Relaxed structures: Ta3B2

In Ta3B2, one Ta atom in 18 (12-fold site) was replaced by Na or Sc. All runs used one cell of 30 atoms, in which the atoms and the lattice relaxed.

Na substituting for Ta (12-fold site) in Ta3B2 (P4/mbm), 1 in 18, relaxed in r2SCAN (VASP):
{"group": "P4/m", "cell": {"a": 6.185, "c": 9.877}, "sites": [["B", "4j", 0.108, 0.3998, 0], ["B", "8l", 0.1088, 0.3928, 0.3325], ["Na", "1a", 0, 0, 0], ["Ta", "1c", 0.5, 0.5, 0], ["Ta", "2g", 0, 0, 0.335], ["Ta", "2h", 0.5, 0.5, 0.3323], ["Ta", "4k", 0.1774, 0.6767, 0.5], ["Ta", "8l", 0.1772, 0.6765, 0.167]]}

Na substituting for Ta (12-fold site) in Ta3B2 (P4/mbm), 1 in 18, relaxed in PBEsol (GPAW):
{"group": "P4/m", "cell": {"a": 6.155, "c": 9.818}, "sites": [["B", "4j", 0.1087, 0.4004, 0], ["B", "8l", 0.1089, 0.3925, 0.3325], ["Na", "1a", 0, 0, 0], ["Ta", "1c", 0.5, 0.5, 0], ["Ta", "2g", 0, 0, 0.3347], ["Ta", "2h", 0.5, 0.5, 0.3326], ["Ta", "4k", 0.1776, 0.677, 0.5], ["Ta", "8l", 0.1775, 0.6766, 0.1671]]}

Sc substituting for Ta (12-fold site) in Ta3B2 (P4/mbm), 1 in 18, relaxed in r2SCAN (VASP):
{"group": "P4/m", "cell": {"a": 6.197, "c": 9.89}, "sites": [["B", "4j", 0.1066, 0.3952, 0], ["B", "8l", 0.1079, 0.3922, 0.3334], ["Sc", "1a", 0, 0, 0], ["Ta", "1c", 0.5, 0.5, 0], ["Ta", "2g", 0, 0, 0.3328], ["Ta", "2h", 0.5, 0.5, 0.3337], ["Ta", "4k", 0.1766, 0.6771, 0.5], ["Ta", "8l", 0.1782, 0.6747, 0.1682]]}

Sc substituting for Ta (12-fold site) in Ta3B2 (P4/mbm), 1 in 18, relaxed in PBEsol (GPAW):
{"group": "P4/m", "cell": {"a": 6.165, "c": 9.827}, "sites": [["B", "4j", 0.107, 0.395, 0], ["B", "8l", 0.108, 0.3921, 0.3332], ["Sc", "1a", 0, 0, 0], ["Ta", "1c", 0.5, 0.5, 0], ["Ta", "2g", 0, 0, 0.3328], ["Ta", "2h", 0.5, 0.5, 0.3338], ["Ta", "4k", 0.1768, 0.6774, 0.5], ["Ta", "8l", 0.1783, 0.6753, 0.1679]]}
